Computed properties of Ir2PtAl4 (R-3m)

This crystal was built from Ir2CuAl4 (R-3m) by replacing Cu by Pt.

Method
The geometry is from r2SCAN (our DFT code, 500 eV cutoff) under symmetry constraints. Values from the hybrid HSE06 (our DFT code), PBEsol (our DFT code) and the machine-learned potential PET-OMAD-S follow a separate relaxation.

Computing times, on virtual CPUs of a shared Intel Xeon server
Method | k-points | One run
r2SCAN (our DFT code) | 10×10×10 | 2.3 min on 1 CPU
PBEsol (our DFT code) | 10×10×10 | 2 min on 1 CPU
r2SCAN+rVV10+SOC (our DFT code) | 10×10×10 | 2.2 min on 2 CPUs
TM (VASP) | 10×10×10 | not given
HSE06 (our DFT code) | 8×8×8 | 1.7 min on 6 CPUs
HSEsol (our DFT code) | 8×8×8 | 70 s on 6 CPUs
PET-OMAD-S | n/a | under 1 s on 1 CPU
One run is the wall time to compute the 7-atom cell from scratch, at fixed geometry with those k-points, plus any analysis of its bands, orbitals and charges, which differs between methods.

HSE06 tends to make a metal's bands too wide and its moments too large, so a GGA is often nearer to measurement. The density of states is a broadened average over interpolated bands, and can be 20% or more from the value at the Fermi level itself.

Structure
The crystal is trigonal (R-3m). Its primitive cell in JSON:
{"lattice_angstrom": [[0.0, 4.2153, 0.0], [-3.6506, 2.1077, 0.0], [1.2169, -2.1077, 6.7953]], "species": ["Al", "Al", "Al", "Al", "Pt", "Ir", "Ir"], "fractional": [[0.1314, 0.1314, 0.3943], [0.8686, 0.8686, 0.6057], [0.3866, 0.3866, 0.1599], [0.6134, 0.6134, 0.8401], [0.0, 0.0, 0.0], [0.2538, 0.2538, 0.7613], [0.7462, 0.7462, 0.2387]]}

Properties
Property | r2SCAN | HSE06 | PBEsol | PET-OMAD-S
Formation energy (eV/atom) | −0.984 | −1.076 | −0.885 | −0.874
Volume per atom (Å³) | 14.94 | 14.85 | 14.88 | 14.86
Bulk modulus (GPa) | n/a | n/a | 192 | 178
Density of states at E_F (states/eV per atom) | 0.24 | 0.19 | 0.26 | n/a
Shear modulus (GPa) | n/a | n/a | 92 | 84
Debye temperature from elasticity (K) | n/a | n/a | 392 | 374
Highest phonon at Γ (cm⁻¹) | 372 | n/a | 372 | 364

It has no band gap in r2SCAN. It has none in HSE06 or HSEsol either.

Stability
At 0 K, r2SCAN finds no imaginary vibration at the zone centre.